Ga4Se3Te3 (C2/m)

This crystal was built from Sb4Se3Te3 (C2/m; itself made from Sb2Te3 by substitution) by replacing Sb by Ga.

Method
We optimised the atoms and lattice with plane-wave rev-vdW-DF2 in VASP, keeping the symmetry.

Computing times, on virtual CPUs of a shared server
Method | k-points | One run
rev-vdW-DF2 (VASP) | 7×4×7 | 2.1 min on 6 CPUs
r2SCAN+rVV10 (VASP) | 7×4×7 | 5.3 min on 8 CPUs
HSE03 (VASP) | 4×2×4 | 10 min on 16 CPUs
One run is the wall time to compute the 10-atom cell from scratch, at fixed geometry with those k-points, plus any analysis of its bands, orbitals and charges, which differs between methods.

A machine-learned potential finds that this structure, once disturbed, distorts and gains at least 50 meV per atom. The density of states is a broadened average over interpolated bands, and can be 20% or more from the value at the Fermi level itself.

Structure
The crystal is monoclinic (C2/m). Its primitive cell in POSCAR format:
Ga4Se3Te3
1.0
0 3.932 0
0.8091 0 -6.7495
-9.2099 -1.966 0.0849
Se Ga Te
3 4 3
Direct
0.8326 0.6193 0.6653
0 0 0
0.1674 0.3807 0.3347
0.1013 0.6851 0.2027
0.4025 0.8037 0.8051
0.5975 0.1963 0.1949
0.8987 0.3149 0.7973
0.6786 0.8885 0.3571
0.3214 0.1115 0.6429
0.5 0.5 0

Properties
Property | rev-vdW-DF2
Formation energy (eV/atom) | −0.273
Volume per atom (Å³) | 24.41
Density of states at E_F (states/eV per atom) | 0.32

It has no band gap in rev-vdW-DF2, and the states at the Fermi level are mainly Te p and Se p.